Relaxed structures: Nb4GeSe8

One point defect at a time was put into Nb4GeSe8: Se vacancy (site 1 of 4); Nb vacancy (site 1 of 2); Ge-on-Nb antisite (site 1 of 2). The perfect cell has 26 atoms. Its lattice was held, and the atoms relaxed.

Nb4GeSe8 (P-1), relaxed in r2SCAN+rVV10:
{"group": "P-1", "cell": {"a": 3.491, "b": 6.029, "c": 13.804, "alpha": 102.55, "beta": 97.26, "gamma": 90.0}, "sites": [["Ge", "1a", 0, 0, 0], ["Nb", "2i", 0.1328, 0.1465, 0.2662], ["Nb", "2i", 0.3677, 0.3765, 0.7352], ["Se", "2i", 0.0682, 0.4089, 0.1368], ["Se", "2i", 0.1947, 0.5315, 0.3898], ["Se", "2i", 0.3075, 0.9738, 0.6147], ["Se", "2i", 0.4292, 0.0965, 0.8579]]}

Nb4GeSe8 (P-1), relaxed in rVV10:
{"group": "P-1", "cell": {"a": 3.544, "b": 6.111, "c": 13.984, "alpha": 102.49, "beta": 97.28, "gamma": 90.0}, "sites": [["Ge", "1a", 0, 0, 0], ["Nb", "2i", 0.1344, 0.1477, 0.2682], ["Nb", "2i", 0.3661, 0.3758, 0.7327], ["Se", "2i", 0.0695, 0.4114, 0.1385], ["Se", "2i", 0.1966, 0.5323, 0.3927], ["Se", "2i", 0.3059, 0.9726, 0.6121], ["Se", "2i", 0.4276, 0.0962, 0.8557]]}

A neutral Se vacancy (site 1 of 4) in Nb4GeSe8 (P-1), 26-atom cell, relaxed in r2SCAN+rVV10:
25
Lattice="-1.307 -3.4909 5.8852 1.307 -3.4909 -5.8852 13.6931 1.7454 -0.0318" pbc="T T T"
Nb 10.851 -3.497 -3.618
Se 9.019 -1.754 -3.064
Se 5.609 -3.492 -2.959
Se 12.353 -1.741 -2.411
Nb 4.207 -1.569 -2.136
Nb 10.243 -5.236 -0.782
Nb 10.229 -1.742 -0.802
Se 2.107 -5.208 -0.648
Se 2.103 -1.776 -0.646
Se 8.427 -3.49 -0.112
Ge 13.388 -1.75 -0.109
Se 8.438 0.002 -0.106
Ge 13.358 -5.229 -0.05
Se 5.439 -5.235 0.099
Se 5.44 -1.748 0.1
Nb 3.62 -0.003 0.504
Nb 3.552 -3.492 0.72
Se 11.589 -3.477 0.666
Se 11.602 -0.011 0.663
Se 1.447 -3.494 2.294
Nb 9.528 -3.482 2.27
Se 7.716 -1.735 2.841
Se 4.789 -3.494 3.053
Se 11.083 -1.747 3.506
Nb 2.902 -1.927 3.747

A neutral Se vacancy (site 1 of 4) in Nb4GeSe8 (P-1), 26-atom cell, relaxed in rVV10:
25
Lattice="-1.3214 -3.5436 5.9662 1.3214 -3.5436 -5.9662 13.8714 1.7718 -0.0261" pbc="T T T"
Nb 10.969 -3.552 -3.668
Se 9.109 -1.782 -3.106
Se 5.687 -3.544 -2.986
Se 12.501 -1.767 -2.458
Nb 4.275 -1.586 -2.157
Nb 10.361 -5.316 -0.807
Nb 10.353 -1.77 -0.817
Se 2.144 -5.286 -0.647
Se 2.139 -1.801 -0.644
Ge 13.612 -5.308 -0.05
Se 8.517 -3.543 -0.12
Ge 13.568 -1.777 -0.099
Se 8.533 0 -0.112
Se 5.528 -5.309 0.115
Se 5.529 -1.778 0.116
Nb 3.683 -0.002 0.527
Nb 3.608 -3.544 0.75
Se 11.722 -3.544 0.672
Se 11.737 0.002 0.67
Se 1.465 -3.546 2.342
Nb 9.629 -3.533 2.3
Se 7.787 -1.761 2.872
Se 4.877 -3.546 3.108
Se 11.214 -1.774 3.541
Nb 2.956 -1.961 3.807

A neutral Nb vacancy (site 1 of 2) in Nb4GeSe8 (P-1), 26-atom cell, relaxed in r2SCAN+rVV10:
25
Lattice="-1.307 -3.4909 5.8852 1.307 -3.4909 -5.8852 13.6931 1.7454 -0.0318" pbc="T T T"
Ge 1.957 -3.489 -5.597
Se 2.468 -3.492 -3.248
Se 9.068 -1.747 -3.135
Se 5.944 -3.485 -2.886
Se 12.205 -1.745 -2.407
Nb 4.231 -5.123 -2.163
Nb 4.225 -1.855 -2.164
Nb 10.127 -1.75 -0.786
Se 1.984 -5.131 -0.658
Se 1.975 -1.852 -0.657
Ge 13.734 -1.748 -0.279
Se 8.342 -3.509 -0.171
Se 8.364 0.017 -0.166
Se 5.209 -5.291 0.12
Se 5.197 -1.679 0.12
Se 11.541 -3.513 0.53
Se 11.55 0.018 0.528
Nb 3.596 -3.491 0.695
Nb 9.516 -3.384 2.177
Nb 9.525 -0.11 2.179
Se 1.562 -3.489 2.396
Se 7.634 -1.744 2.737
Se 4.704 -3.493 3.067
Se 11.01 -1.749 3.505
Nb 8.865 -1.746 4.988

A neutral Nb vacancy (site 1 of 2) in Nb4GeSe8 (P-1), 26-atom cell, relaxed in rVV10:
25
Lattice="-1.3214 -3.5436 5.9662 1.3214 -3.5436 -5.9662 13.8714 1.7718 -0.0261" pbc="T T T"
Ge 1.949 -3.542 -5.664
Se 2.504 -3.545 -3.265
Se 9.16 -1.774 -3.174
Se 6.045 -3.537 -2.935
Se 12.34 -1.771 -2.452
Nb 4.31 -5.203 -2.195
Nb 4.303 -1.882 -2.195
Nb 10.241 -1.778 -0.785
Se 2.045 -5.22 -0.651
Se 2.036 -1.869 -0.65
Ge 0.064 -3.546 -0.267
Se 8.416 -3.561 -0.181
Se 8.443 0.015 -0.174
Se 5.304 -5.374 0.125
Se 5.291 -1.702 0.125
Se 11.682 -3.569 0.543
Se 11.691 0.022 0.54
Nb 3.666 -3.543 0.721
Nb 9.619 -3.44 2.191
Nb 9.629 -0.107 2.196
Se 1.595 -3.542 2.441
Se 7.715 -1.769 2.778
Se 4.796 -3.547 3.114
Se 11.131 -1.776 3.549
Nb 8.958 -1.77 5.074

A neutral Ge-on-Nb antisite (site 1 of 2) in Nb4GeSe8 (P-1), 26-atom cell, relaxed in r2SCAN+rVV10:
26
Lattice="-1.307 -3.4909 5.8852 1.307 -3.4909 -5.8852 13.6931 1.7454 -0.0318" pbc="T T T"
Ge 4.937 -3.509 -4.895
Nb 10.848 -3.463 -3.681
Se 2.693 -3.488 -3.457
Se 9.017 -1.741 -3.119
Se 6.019 -3.491 -2.663
Se 12.321 -1.745 -2.402
Nb 4.128 -5.154 -2.163
Nb 4.129 -1.829 -2.161
Nb 10.211 -1.74 -0.862
Se 2.012 -5.239 -0.662
Se 2.014 -1.739 -0.664
Ge 0.279 -3.49 -0.153
Se 8.415 0.001 -0.154
Ge 13.383 -5.232 -0.061
Se 8.415 -3.488 -0.146
Se 5.284 -5.191 0.103
Se 5.294 -1.798 0.101
Se 11.588 -3.466 0.575
Se 11.592 -0.025 0.578
Nb 3.478 -3.49 0.667
Nb 9.543 -3.517 2.211
Se 1.458 -3.491 2.362
Se 7.741 -1.745 2.777
Se 4.604 -3.491 3.052
Se 11.013 -1.743 3.457
Nb 8.899 -1.749 5.062

A neutral Ge-on-Nb antisite (site 1 of 2) in Nb4GeSe8 (P-1), 26-atom cell, relaxed in rVV10:
26
Lattice="-1.3214 -3.5436 5.9662 1.3214 -3.5436 -5.9662 13.8714 1.7718 -0.0261" pbc="T T T"
Ge 5.031 -3.557 -4.976
Nb 10.96 -3.527 -3.729
Se 2.724 -3.542 -3.481
Se 9.104 -1.768 -3.164
Se 6.129 -3.544 -2.686
Se 12.46 -1.773 -2.45
Nb 4.204 -5.232 -2.189
Nb 4.205 -1.858 -2.188
Nb 10.321 -1.765 -0.876
Se 2.052 -5.314 -0.665
Se 2.053 -1.77 -0.667
Ge 0.245 -3.544 -0.156
Se 8.497 0.002 -0.158
Se 8.501 -3.543 -0.149
Ge 13.609 -5.311 -0.03
Se 5.398 -5.246 0.101
Se 5.404 -1.845 0.1
Se 11.715 -3.52 0.585
Se 11.721 -0.024 0.589
Nb 3.54 -3.542 0.689
Nb 9.641 -3.558 2.246
Se 1.49 -3.544 2.413
Se 7.803 -1.772 2.815
Se 4.693 -3.544 3.101
Se 11.151 -1.769 3.501
Nb 8.999 -1.778 5.122
